Relaxed structures: Ti2TaNbC2

The amount of Hf in Ti2TaNbC2 was varied, by putting it in place of one Ta atom (site 1 of 2) in cells of 48 and 24 atoms. In each cell the atoms and the lattice relaxed.

Ti2TaNbC2 (P3m1), relaxed in r2SCAN+D3(BJ)+SOC:
{"group": "P3m1", "cell": {"a": 3.073, "c": 19.608}, "sites": [["C", "1c", "2/3", "1/3", 0.2495], ["C", "1c", "2/3", "1/3", 0.4998], ["C", "1c", "2/3", "1/3", 0.7537], ["C", "1c", "2/3", "1/3", 0.9998], ["Nb", "1a", 0, 0, 0.4347], ["Nb", "1a", 0, 0, 0.6891], ["Ta", "1a", 0, 0, 0.1852], ["Ta", "1b", "1/3", "2/3", 0.5632], ["Ti", "1a", 0, 0, 0.9416], ["Ti", "1b", "1/3", "2/3", 0.0609], ["Ti", "1b", "1/3", "2/3", 0.3099], ["Ti", "1b", "1/3", "2/3", 0.8126]]}

Ti2TaNbC2 (P3m1), relaxed in HSEsol:
{"group": "P3m1", "cell": {"a": 3.056, "c": 19.545}, "sites": [["C", "1c", "2/3", "1/3", 0.2501], ["C", "1c", "2/3", "1/3", 0.4994], ["C", "1c", "2/3", "1/3", 0.7535], ["C", "1c", "2/3", "1/3", 0.9998], ["Nb", "1a", 0, 0, 0.4351], ["Nb", "1a", 0, 0, 0.6895], ["Ta", "1a", 0, 0, 0.1857], ["Ta", "1b", "1/3", "2/3", 0.563], ["Ti", "1a", 0, 0, 0.9422], ["Ti", "1b", "1/3", "2/3", 0.0603], ["Ti", "1b", "1/3", "2/3", 0.3097], ["Ti", "1b", "1/3", "2/3", 0.8117]]}

Ti2TaNbC2 (P3m1), relaxed in HSE06:
{"group": "P3m1", "cell": {"a": 3.075, "c": 19.666}, "sites": [["C", "1c", "2/3", "1/3", 0.2501], ["C", "1c", "2/3", "1/3", 0.4995], ["C", "1c", "2/3", "1/3", 0.7532], ["C", "1c", "2/3", "1/3", 0.9999], ["Nb", "1a", 0, 0, 0.4353], ["Nb", "1a", 0, 0, 0.6894], ["Ta", "1a", 0, 0, 0.1859], ["Ta", "1b", "1/3", "2/3", 0.5629], ["Ti", "1a", 0, 0, 0.9424], ["Ti", "1b", "1/3", "2/3", 0.0604], ["Ti", "1b", "1/3", "2/3", 0.3097], ["Ti", "1b", "1/3", "2/3", 0.8113]]}

Hf substituting for Ta (site 1 of 2) in Ti2TaNbC2 (P3m1), 12.5% Hf, relaxed in r2SCAN:
{"group": "P3m1", "cell": {"a": 6.186, "c": 19.758}, "sites": [["C", "1c", "2/3", "1/3", 0.0002], ["C", "1c", "2/3", "1/3", 0.249], ["C", "1c", "2/3", "1/3", 0.4992], ["C", "1c", "2/3", "1/3", 0.7547], ["C", "3d", 0.1666, 0.3333, 0.0004], ["C", "3d", 0.1667, 0.3334, 0.2492], ["C", "3d", 0.1668, 0.3337, 0.7537], ["C", "3d", 0.1691, 0.3381, 0.4985], ["Hf", "1a", 0, 0, 0.5661], ["Nb", "1b", "1/3", "2/3", 0.4331], ["Nb", "1b", "1/3", "2/3", 0.6877], ["Nb", "3d", 0.3326, 0.1663, 0.4346], ["Nb", "3d", 0.3359, 0.168, 0.6905], ["Ta", "1b", "1/3", "2/3", 0.1854], ["Ta", "3d", 0.3333, 0.1666, 0.1856], ["Ta", "3d", 0.5003, 0.0005, 0.5619], ["Ti", "1a", 0, 0, 0.0612], ["Ti", "1a", 0, 0, 0.3092], ["Ti", "1a", 0, 0, 0.8122], ["Ti", "1b", "1/3", "2/3", 0.9428], ["Ti", "3d", 0.0003, 0.5001, 0.3092], ["Ti", "3d", 0.0021, 0.5011, 0.8121], ["Ti", "3d", 0.3328, 0.1664, 0.9429], ["Ti", "3d", 0.5, 0, 0.0611]]}

Hf substituting for Ta (site 1 of 2) in Ti2TaNbC2 (P3m1), 12.5% Hf, relaxed in PBEsol:
{"group": "P3m1", "cell": {"a": 6.138, "c": 19.619}, "sites": [["C", "1c", "2/3", "1/3", 0.0002], ["C", "1c", "2/3", "1/3", 0.2494], ["C", "1c", "2/3", "1/3", 0.4987], ["C", "1c", "2/3", "1/3", 0.7552], ["C", "3d", 0.1667, 0.3333, 0.0004], ["C", "3d", 0.1667, 0.3334, 0.2494], ["C", "3d", 0.1668, 0.3337, 0.754], ["C", "3d", 0.1687, 0.3375, 0.4982], ["Hf", "1a", 0, 0, 0.566], ["Nb", "1b", "1/3", "2/3", 0.4333], ["Nb", "1b", "1/3", "2/3", 0.6882], ["Nb", "3d", 0.3325, 0.1663, 0.4346], ["Nb", "3d", 0.3364, 0.1682, 0.6908], ["Ta", "1b", "1/3", "2/3", 0.1855], ["Ta", "3d", 0.3333, 0.1666, 0.1855], ["Ta", "3d", 0.5003, 0.0006, 0.5618], ["Ti", "1a", 0, 0, 0.0607], ["Ti", "1a", 0, 0, 0.3092], ["Ti", "1a", 0, 0, 0.8125], ["Ti", "1b", "1/3", "2/3", 0.9425], ["Ti", "3d", 0.0002, 0.5001, 0.3092], ["Ti", "3d", 0.002, 0.501, 0.8126], ["Ti", "3d", 0.3329, 0.1665, 0.9425], ["Ti", "3d", 0.5, 0, 0.0606]]}

Hf substituting for Ta (site 1 of 2) in Ti2TaNbC2 (P3m1), 12.5% Hf, relaxed in r2SCAN+D3(BJ)+SOC:
{"group": "P3m1", "cell": {"a": 6.155, "c": 19.645}, "sites": [["C", "1c", "2/3", "1/3", 0], ["C", "1c", "2/3", "1/3", 0.249], ["C", "1c", "2/3", "1/3", 0.4992], ["C", "1c", "2/3", "1/3", 0.7552], ["C", "3d", 0.1667, 0.3333, 0.0002], ["C", "3d", 0.1667, 0.3334, 0.2491], ["C", "3d", 0.1668, 0.3336, 0.7541], ["C", "3d", 0.1689, 0.3378, 0.4985], ["Hf", "1a", 0, 0, 0.5662], ["Nb", "1b", "1/3", "2/3", 0.4328], ["Nb", "1b", "1/3", "2/3", 0.6879], ["Nb", "3d", 0.3326, 0.1663, 0.4343], ["Nb", "3d", 0.3359, 0.168, 0.6905], ["Ta", "1b", "1/3", "2/3", 0.185], ["Ta", "3d", 0.3333, 0.1666, 0.1852], ["Ta", "3d", 0.5003, 0.0005, 0.5622], ["Ti", "1a", 0, 0, 0.0612], ["Ti", "1a", 0, 0, 0.3093], ["Ti", "1a", 0, 0, 0.813], ["Ti", "1b", "1/3", "2/3", 0.9422], ["Ti", "3d", 0.0002, 0.5001, 0.3093], ["Ti", "3d", 0.002, 0.501, 0.813], ["Ti", "3d", 0.3329, 0.1664, 0.9422], ["Ti", "3d", 0.5, 0, 0.061]]}

Hf substituting for Ta (site 1 of 2) in Ti2TaNbC2 (P3m1), 12.5% Hf, relaxed in HSE06:
{"group": "P3m1", "cell": {"a": 6.16, "c": 19.711}, "sites": [["C", "1c", "2/3", "1/3", 0.2494], ["C", "1c", "2/3", "1/3", 0.4989], ["C", "1c", "2/3", "1/3", 0.7548], ["C", "1c", "2/3", "1/3", 0], ["C", "3d", 0.1667, 0.3333, 0.0002], ["C", "3d", 0.1667, 0.3335, 0.2498], ["C", "3d", 0.1669, 0.3338, 0.7538], ["C", "3d", 0.1692, 0.3383, 0.498], ["Hf", "1a", 0, 0, 0.5663], ["Nb", "1b", "1/3", "2/3", 0.4329], ["Nb", "1b", "1/3", "2/3", 0.6879], ["Nb", "3d", 0.3331, 0.1666, 0.435], ["Nb", "3d", 0.3357, 0.1678, 0.6911], ["Ta", "1b", "1/3", "2/3", 0.1853], ["Ta", "3d", 0.3331, 0.1666, 0.1857], ["Ta", "3d", 0.5002, 0.0004, 0.5617], ["Ti", "1a", 0, 0, 0.0611], ["Ti", "1a", 0, 0, 0.3092], ["Ti", "1a", 0, 0, 0.8119], ["Ti", "1b", "1/3", "2/3", 0.943], ["Ti", "3d", 0.0002, 0.5001, 0.0608], ["Ti", "3d", 0.0002, 0.5001, 0.309], ["Ti", "3d", 0.0024, 0.5012, 0.8116], ["Ti", "3d", 0.3324, 0.1662, 0.9432]]}

Hf substituting for Ta (site 1 of 2) in Ti2TaNbC2 (P3m1), 25% Hf, relaxed in r2SCAN:
24
Lattice="1.5481 -2.6814 0 -3.0963 0 0 0 0 -39.6167" pbc="T T T"
C -1.548 -0.894 -39.573
Ti 0 -1.788 -38.437
Ti 0 0 -35.865
C -1.548 -0.894 -34.711
Nb 0 -1.788 -33.448
Ta 0 0 -30.966
C -1.548 -0.894 -29.725
Nb 0 -1.788 -28.448
Ti 0 0 -25.978
C -1.548 -0.894 -24.792
Ta 0 -1.788 -23.537
Ti 0 0 -21.08
C -1.548 -0.894 -19.878
Ti 0 -1.788 -18.747
Ti 0 0 -16.146
C -1.548 -0.894 -15.008
Nb 0 -1.788 -13.732
Hf 0 0 -11.141
C -1.548 -0.894 -9.777
Nb 0 -1.788 -8.527
Ti 0 0 -6.054
C -1.548 -0.894 -4.869
Ta 0 -1.788 -3.615
Ti 0 0 -1.154

Hf substituting for Ta (site 1 of 2) in Ti2TaNbC2 (P3m1), 25% Hf, relaxed in PBEsol:
24
Lattice="1.5361 -2.6606 0 -3.0722 0 0 0 0 -39.3402" pbc="T T T"
C -1.536 -0.887 -39.299
Ti 0 -1.774 -38.164
Ti 0 0 -35.622
C -1.536 -0.887 -34.476
Nb 0 -1.774 -33.222
Ta 0 0 -30.747
C -1.536 -0.887 -29.508
Nb 0 -1.774 -28.249
Ti 0 0 -25.796
C -1.536 -0.887 -24.623
Ta 0 -1.774 -23.371
Ti 0 0 -20.921
C -1.536 -0.887 -19.739
Ti 0 -1.774 -18.607
Ti 0 0 -16.042
C -1.536 -0.887 -14.906
Nb 0 -1.774 -13.646
Hf 0 0 -11.06
C -1.536 -0.887 -9.706
Nb 0 -1.774 -8.467
Ti 0 0 -6.011
C -1.536 -0.887 -4.842
Ta 0 -1.774 -3.591
Ti 0 0 -1.139

Hf substituting for Ta (site 1 of 2) in Ti2TaNbC2 (P3m1), 25% Hf, relaxed in r2SCAN+D3(BJ)+SOC:
24
Lattice="1.5404 -2.6681 0 -3.0809 0 0 0 0 -39.3886" pbc="T T T"
C -1.54 -0.889 -39.343
Ti 0 -1.779 -38.205
Ti 0 0 -35.674
C -1.54 -0.889 -34.52
Nb 0 -1.779 -33.258
Ta 0 0 -30.792
C -1.54 -0.889 -29.551
Nb 0 -1.779 -28.276
Ti 0 0 -25.83
C -1.54 -0.889 -24.646
Ta 0 -1.779 -23.391
Ti 0 0 -20.955
C -1.54 -0.889 -19.758
Ti 0 -1.779 -18.623
Ti 0 0 -16.069
C -1.54 -0.889 -14.928
Nb 0 -1.779 -13.652
Hf 0 0 -11.084
C -1.54 -0.889 -9.725
Nb 0 -1.779 -8.475
Ti 0 0 -6.025
C -1.54 -0.889 -4.842
Ta 0 -1.779 -3.588
Ti 0 0 -1.149

Hf substituting for Ta (site 1 of 2) in Ti2TaNbC2 (P3m1), 25% Hf, relaxed in HSEsol:
24
Lattice="1.5318 -2.6532 0 -3.0636 0 0 0 0 -39.2767" pbc="T T T"
C -1.532 -0.884 -39.23
Ti 0 -1.769 -38.106
Ti 0 0 -35.554
C -1.532 -0.884 -34.419
Nb 0 -1.769 -33.171
Ta 0 0 -30.699
C -1.532 -0.884 -29.46
Nb 0 -1.769 -28.204
Ti 0 0 -25.754
C -1.532 -0.884 -24.59
Ta 0 -1.769 -23.332
Ti 0 0 -20.891
C -1.532 -0.884 -19.704
Ti 0 -1.769 -18.584
Ti 0 0 -16.012
C -1.532 -0.884 -14.889
Nb 0 -1.769 -13.625
Hf 0 0 -11.048
C -1.532 -0.884 -9.683
Nb 0 -1.769 -8.449
Ti 0 0 -6.002
C -1.532 -0.884 -4.837
Ta 0 -1.769 -3.584
Ti 0 0 -1.132

Hf substituting for Ta (site 1 of 2) in Ti2TaNbC2 (P3m1), 25% Hf, relaxed in HSE06:
24
Lattice="1.5417 -2.6704 0 -3.0835 0 0 0 0 -39.5212" pbc="T T T"
C -1.542 -0.89 -39.474
Ti 0 -1.78 -38.346
Ti 0 0 -35.767
C -1.542 -0.89 -34.627
Nb 0 -1.78 -33.375
Ta 0 0 -30.889
C -1.542 -0.89 -29.646
Nb 0 -1.78 -28.385
Ti 0 0 -25.916
C -1.542 -0.89 -24.745
Ta 0 -1.78 -23.484
Ti 0 0 -21.025
C -1.542 -0.89 -19.83
Ti 0 -1.78 -18.708
Ti 0 0 -16.103
C -1.542 -0.89 -14.978
Nb 0 -1.78 -13.711
Hf 0 0 -11.115
C -1.542 -0.89 -9.741
Nb 0 -1.78 -8.505
Ti 0 0 -6.036
C -1.542 -0.89 -4.865
Ta 0 -1.78 -3.61
Ti 0 0 -1.138
